Relaxed structures: IrRh2Ni2Al5

The amount of Si in IrRh2Ni2Al5 was varied, by putting it in place of one Al atom (next to 1 Ir, 1 Ni and 6 Rh) in cells of 40 and 10 atoms. In each cell the atoms and the lattice relaxed.

IrRh2Ni2Al5 (R3m), relaxed in PBEsol (our DFT code):
{"group": "R3m", "cell": {"a": 4.154, "c": 25.524}, "sites": [["Al", "3a", 0, 0, 0.0964], ["Al", "3a", 0, 0, 0.3039], ["Al", "3a", 0, 0, 0.4986], ["Al", "3a", 0, 0, 0.7004], ["Al", "3a", 0, 0, 0.9008], ["Ir", "3a", 0, 0, 0.6012], ["Ni", "3a", 0, 0, 0.4017], ["Ni", "3a", 0, 0, 0.998], ["Rh", "3a", 0, 0, 0.1997], ["Rh", "3a", 0, 0, 0.7994]]}

IrRh2Ni2Al5 (R3m), relaxed in HSE06 (our DFT code):
{"group": "R3m", "cell": {"a": 4.151, "c": 25.531}, "sites": [["Al", "3a", 0, 0, 0.0993], ["Al", "3a", 0, 0, 0.2997], ["Al", "3a", 0, 0, 0.5013], ["Al", "3a", 0, 0, 0.6962], ["Al", "3a", 0, 0, 0.9036], ["Ir", "3a", 0, 0, 0.3991], ["Ni", "3a", 0, 0, 0.003], ["Ni", "3a", 0, 0, 0.5974], ["Rh", "3a", 0, 0, 0.2003], ["Rh", "3a", 0, 0, 0.8002]]}

IrRh2Ni2Al5 (R3m), relaxed in LDA (SIESTA):
{"group": "R3m", "cell": {"a": 4.122, "c": 25.324}, "sites": [["Al", "3a", 0, 0, 0.0961], ["Al", "3a", 0, 0, 0.3042], ["Al", "3a", 0, 0, 0.4985], ["Al", "3a", 0, 0, 0.7005], ["Al", "3a", 0, 0, 0.9009], ["Ir", "3a", 0, 0, 0.6013], ["Ni", "3a", 0, 0, 0.4015], ["Ni", "3a", 0, 0, 0.9981], ["Rh", "3a", 0, 0, 0.1997], ["Rh", "3a", 0, 0, 0.7993]]}

Si substituting for Al (next to 1 Ir, 1 Ni and 6 Rh) in IrRh2Ni2Al5 (R3m), 5% Si, relaxed in r2SCAN (our DFT code):
{"group": "R3m", "cell": {"a": 8.311, "c": 25.518}, "sites": [["Al", "3a", 0, 0, 0.0991], ["Al", "3a", 0, 0, 0.3004], ["Al", "3a", 0, 0, 0.6949], ["Al", "3a", 0, 0, 0.9032], ["Al", "9b", 0.0001, 0.5, 0.5017], ["Al", "9b", 0.0014, 0.5007, 0.2993], ["Al", "9b", 0.0031, 0.5016, 0.9046], ["Al", "9b", 0.1668, 0.3336, 0.0297], ["Al", "9b", 0.1681, 0.3362, 0.432], ["Ir", "3a", 0, 0, 0.4012], ["Ir", "9b", 0.1668, 0.3335, 0.7323], ["Ni", "3a", 0, 0, 0.0011], ["Ni", "3a", 0, 0, 0.5941], ["Ni", "9b", 0.001, 0.5005, 0.5989], ["Ni", "9b", 0.0014, 0.5007, 0.0023], ["Rh", "3a", 0, 0, 0.2004], ["Rh", "3a", 0, 0, 0.8009], ["Rh", "9b", 0.0065, 0.5032, 0.1997], ["Rh", "9b", 0.1687, 0.3374, 0.1341], ["Si", "3a", 0, 0, 0.5011]]}

Si substituting for Al (next to 1 Ir, 1 Ni and 6 Rh) in IrRh2Ni2Al5 (R3m), 5% Si, relaxed in PBEsol (our DFT code):
{"group": "R3m", "cell": {"a": 8.301, "c": 25.484}, "sites": [["Al", "3a", 0, 0, 0.1949], ["Al", "3a", 0, 0, 0.4032], ["Al", "3a", 0, 0, 0.5992], ["Al", "3a", 0, 0, 0.8004], ["Al", "9b", 0.0001, 0.5, 0.0017], ["Al", "9b", 0.0013, 0.5007, 0.7993], ["Al", "9b", 0.0032, 0.5016, 0.4046], ["Al", "9b", 0.1668, 0.3336, 0.5296], ["Al", "9b", 0.1681, 0.3363, 0.9321], ["Ir", "3a", 0, 0, 0.9012], ["Ir", "9b", 0.1668, 0.3335, 0.2323], ["Ni", "3a", 0, 0, 0.094], ["Ni", "3a", 0, 0, 0.5013], ["Ni", "9b", 0.001, 0.5005, 0.0987], ["Ni", "9b", 0.0013, 0.5007, 0.5024], ["Rh", "3a", 0, 0, 0.3009], ["Rh", "3a", 0, 0, 0.7003], ["Rh", "9b", 0.0066, 0.5033, 0.6997], ["Rh", "9b", 0.1688, 0.3376, 0.6341], ["Si", "3a", 0, 0, 0.001]]}

Si substituting for Al (next to 1 Ir, 1 Ni and 6 Rh) in IrRh2Ni2Al5 (R3m), 5% Si, relaxed in HSE06 (our DFT code):
{"group": "R3m", "cell": {"a": 8.295, "c": 25.488}, "sites": [["Al", "3a", 0, 0, 0.1948], ["Al", "3a", 0, 0, 0.403], ["Al", "3a", 0, 0, 0.5992], ["Al", "3a", 0, 0, 0.8007], ["Al", "9b", 0.0021, 0.5011, 0.7993], ["Al", "9b", 0.0029, 0.5015, 0.4047], ["Al", "9b", 0.1667, 0.3334, 0.335], ["Al", "9b", 0.1668, 0.3337, 0.5297], ["Al", "9b", 0.1681, 0.3363, 0.9322], ["Ir", "3a", 0, 0, 0.9019], ["Ir", "9b", 0, 0.5, 0.8991], ["Ni", "3a", 0, 0, 0.092], ["Ni", "3a", 0, 0, 0.502], ["Ni", "9b", 0.0012, 0.5006, 0.098], ["Ni", "9b", 0.002, 0.501, 0.5036], ["Rh", "3a", 0, 0, 0.3008], ["Rh", "3a", 0, 0, 0.7002], ["Rh", "9b", 0.0064, 0.5032, 0.6992], ["Rh", "9b", 0.1683, 0.3365, 0.634], ["Si", "3a", 0, 0, 0.0007]]}

Si substituting for Al (next to 1 Ir, 1 Ni and 6 Rh) in IrRh2Ni2Al5 (R3m), 20% Si, relaxed in r2SCAN (our DFT code):
10
Lattice="2.0734 3.5912 0 -2.0734 3.5912 0 0 -2.3941 8.4598" pbc="T T T"
Al 0 4.788 0.852
Ni 0 2.394 1.831
Al 0 0 2.387
Rh 0 4.788 3.438
Si 0 2.394 4.178
Rh 0 0 5.012
Al 0 4.788 5.979
Ir 0 2.394 6.718
Al 0 0 7.74
Ni 0 4.788 8.394

Si substituting for Al (next to 1 Ir, 1 Ni and 6 Rh) in IrRh2Ni2Al5 (R3m), 20% Si, relaxed in PBEsol (our DFT code):
10
Lattice="2.0706 3.5864 0 -2.0706 3.5864 0 0 -2.391 8.4534" pbc="T T T"
Al 0 4.782 0.853
Ni 0 2.391 1.832
Al 0 0 2.385
Rh 0 4.782 3.436
Si 0 2.391 4.178
Rh 0 0 5.007
Al 0 4.782 5.973
Ir 0 2.391 6.713
Al 0 0 7.734
Ni 0 4.782 8.385

Si substituting for Al (next to 1 Ir, 1 Ni and 6 Rh) in IrRh2Ni2Al5 (R3m), 20% Si, relaxed in HSE06 (our DFT code):
10
Lattice="2.0692 3.5839 0 -2.0692 3.5839 0 0 -2.3892 8.4531" pbc="T T T"
Al 0 4.778 0.848
Ni 0 2.389 1.875
Al 0 0 2.377
Rh 0 4.778 3.446
Si 0 2.389 4.183
Rh 0 0 5.01
Al 0 4.778 5.969
Ir 0 2.389 6.697
Al 0 0 7.733
Ni 0 4.778 8.354

Si substituting for Al (next to 1 Ir, 1 Ni and 6 Rh) in IrRh2Ni2Al5 (R3m), 20% Si, relaxed in LDA (SIESTA):
10
Lattice="2.0559 3.561 0 -2.0559 3.561 0 0 -2.374 8.3904" pbc="T T T"
Al 0 4.748 0.849
Ni 0 2.374 1.81
Al 0 0 2.361
Rh 0 4.748 3.409
Si 0 2.374 4.141
Rh 0 0 4.971
Al 0 4.748 5.933
Ir 0 2.374 6.667
Al 0 0 7.682
Ni 0 4.748 8.324
